BaGe3S4 (Cmmm)

This crystal was built from BaPb3S4 (Cmmm) by replacing Pb by Ge.

VASP relaxed the cell in r2SCAN, with PBE PAW potentials (S, Ge_d, Ba_sv_GW), a 520 eV cutoff, Gaussian smearing of 0.02 eV. That geometry also served for the hybrid HSE06 (VASP). A copy was also relaxed with PBEsol (GPAW).

Computing times, on virtual CPUs of a shared Intel Xeon server
Method | k-points | One run
r2SCAN (VASP) | 4×4×6 | not given
PBEsol (GPAW) | 4×4×6 | 83 s on 2 CPUs
TPSS (VASP) | 4×4×6 | not given
rMGGAC (VASP) | 4×4×6 | not given
HSE06 (VASP) | 2×2×3 | not given
HSEsol (VASP) | 2×2×3 | not given
One run is the wall time to compute the 8-atom cell from scratch, at fixed geometry with those k-points, plus any analysis of its bands, orbitals and charges, which differs between methods.

A machine-learned potential finds that this structure, once disturbed, distorts and gains at least 146 meV per atom. The formation energy's elemental references include the S8 molecule.

The crystal is orthorhombic (Cmmm). Its primitive cell in extended XYZ format, in Å:
8
Lattice="4.0556 -5.6842 0 4.0556 5.6842 0 0 0 4.0135" pbc="T T T"
S 2.252 0 2.007
S 5.859 0 2.007
S 4.056 -2.683 0
S 4.056 2.683 0
Ba 0 0 0
Ge 4.056 0 0
Ge 2.028 2.842 2.007
Ge 2.028 -2.842 2.007

Ba has 6 S at 3.00 to 3.02 Å; Ge has 6 S at 2.68 to 2.86 Å.

Property | r2SCAN | HSE06 | PBEsol
Band gap (eV) | 0.48 | 0.82 | 0.16
Formation energy (eV/atom) | −0.591 | n/a | −0.631
Volume per atom (Å³) | 23.13 | n/a | 22.34
Bulk modulus (GPa) | 59 | n/a | 63
Harmonic-mean electron mass (m_e) | 0.160 | n/a | n/a
Harmonic-mean hole mass (m_e) | 0.45 | n/a | n/a

In r2SCAN the gap is indirect; the valence edge is mainly S p and Ge s; the conduction edge is mainly Ge p and S s.

At 0 K, PBEsol finds it unstable, with imaginary vibration at the zone centre (down to 177i cm⁻¹).